Relaxed structures: Ba2TiTaO6

One point defect at a time was put into Ba2TiTaO6: Ba vacancy; Ta interstitial. The perfect cell has 30 atoms. Its lattice was held, and the atoms relaxed.

A neutral Ta interstitial in Ba2TiTaO6 (P4/mmm), 30-atom cell, relaxed in PBEsol (VASP):
{"group": "Cmmm", "cell": {"a": 5.712, "b": 17.136, "c": 8.088}, "sites": [["Ba", "4l", 0, 0.5, 0.1856], ["Ba", "8n", 0, 0.1668, 0.2382], ["O", "4e", 0.25, 0.25, 0], ["O", "4f", 0.25, 0.25, 0.5], ["O", "4k", 0, 0, 0.2478], ["O", "8n", 0, 0.332, 0.2495], ["O", "8p", 0.2418, 0.0871, 0], ["O", "8q", 0.2321, 0.0899, 0.5], ["Ta", "2c", 0, 0.5, 0.5], ["Ta", "2d", 0, 0, 0.5], ["Ta", "4j", 0, 0.3339, 0.5], ["Ti", "2a", 0, 0, 0], ["Ti", "4i", 0, 0.3295, 0]]}
